Crystal record: Ge8S3Se4Te (P4/mmm)

This crystal was derived from Pb8S3Se4Te (P4/mmm; itself made from Pb2SSe by substitution) by replacing Pb by Ge.

The geometry is from r2SCAN (VASP, 500 eV cutoff) under symmetry constraints. Values from PBEsol (VASP) and the machine-learned potential PET-OMat-S follow a separate relaxation.

Computing times, on virtual CPUs of a shared Intel Xeon server
Method | k-points | One run
r2SCAN (VASP) | 7×7×1 | 6 min on 2 CPUs
PBEsol (VASP) | 7×7×1 | 2.9 min on 2 CPUs
HSE06 (VASP) | 8×8×1 | 33 min on 16 CPUs
PET-OMat-S | n/a | under 1 s on 1 CPU
One run is the wall time to compute the 16-atom cell from scratch, at fixed geometry with those k-points, plus any analysis of its bands, orbitals and charges, which differs between methods. HSE06 (VASP) takes its exact exchange from every second k-point along each axis.

A machine-learned potential finds that this structure, once disturbed, distorts and gains at least 35 meV per atom. The formation energy's elemental references include the S8 molecule.

Tetragonal, P4/mmm (No. 123), with a = 3.956 Å, c = 22.330 Å
S 2g (0, 0, 0.2475), 1a (0, 0, 0)
Se 2h (1/2, 1/2, 0.3706), 2h (1/2, 1/2, 0.1228)
Te 1b (0, 0, 1/2)
Ge 2g (0, 0, 0.3650), 2h (1/2, 1/2, 0.2487), 2g (0, 0, 0.1216), 1c (1/2, 1/2, 0), 1d (1/2, 1/2, 1/2)

Method | Formation energy (eV/atom) | Volume per atom (Å³)
r2SCAN | −0.093 | 21.84
PBEsol | −0.200 | 21.17
PET-OMat-S | −0.162 | 22.45

It has no band gap in r2SCAN.

At 0 K, PET-OMat-S finds it unstable, with imaginary vibration at the zone centre (down to 136i cm⁻¹).